CdPb2SnS4 (C2/m)

CdPb2SnS4 was built from MgPb2SnS4 (C2/m; itself made from PbSnSe2 by substitution) by replacing Mg by Cd.

Structure relaxed by PBEsol in our DFT code. Also run on that structure: the hybrid HSE06 (VASP). Relaxed separately: the machine-learned potential PET-OMat-S and r2SCAN (our DFT code).

Computing times, on virtual CPUs of a shared AMD EPYC server
Method | k-points | One run
PBEsol (our DFT code) | 7×7×4 | 52 s on 1 CPU
r2SCAN (our DFT code) | 7×7×4 | 43 s on 1 CPU
TM (VASP) | 7×7×4 | not given
LC-ωPBE (VASP) | 4×4×2 | not given
HSE06 (VASP) | 4×4×2 | not given
PET-OMat-S | n/a | under 1 s on 1 CPU
One run is the wall time to compute the 8-atom cell from scratch, at fixed geometry with those k-points, plus any analysis of its bands, orbitals and charges, which differs between methods.

Spin-orbit coupling is left out of the properties listed below, though the crystal holds Pb. The formation energy's elemental references include the S8 molecule. A review of the runs doubts the band gap from LC-ωPBE (VASP), as the step to a band edge, which was taken from another method's bands, may not hold here.

The crystal is monoclinic (C2/m). Its primitive cell in extended XYZ format, in Å:
8
Lattice="6.7401 -2.0266 0.0201 6.7401 2.0266 0.0201 -1.2052 0 6.9239" pbc="T T T"
Cd -0.603 0 3.462
S 7.79 0 2.679
S 4.485 0 4.285
S 0.57 0 5.977
S 11.705 0 0.987
Sn 6.74 0 0.02
Pb 9.198 0 5.192
Pb 3.077 0 1.772

Cd has 6 S at 2.74 to 2.77 Å; Sn has 6 S at 2.86 Å; Pb has 6 S at 2.88 to 3.01 Å.

Property | PBEsol | HSE06 | PET-OMat-S | r2SCAN
Band gap (eV) | 0.38 | 0.86 | n/a | 0.77
Formation energy (eV/atom) | −0.526 | n/a | −0.495 | −0.621
Volume per atom (Å³) | 23.66 | n/a | 25.00 | 24.52
Bulk modulus (GPa) | 64 | n/a | 54 | 60
Harmonic-mean electron mass (m_e) | 0.233 | n/a | n/a | 0.270
Harmonic-mean hole mass (m_e) | 0.29 | n/a | n/a | 0.31
Shear modulus (GPa) | 26 | n/a | 21 | 26

In PBEsol the gap is indirect. LC-ωPBE typically makes a semiconductor's gap 4.5 eV too wide. The hybrid LC-ωPBE in the program VASP disagrees on the band gap, giving 4.56 eV.

At 0 K, PBEsol finds no imaginary vibration at the zone centre.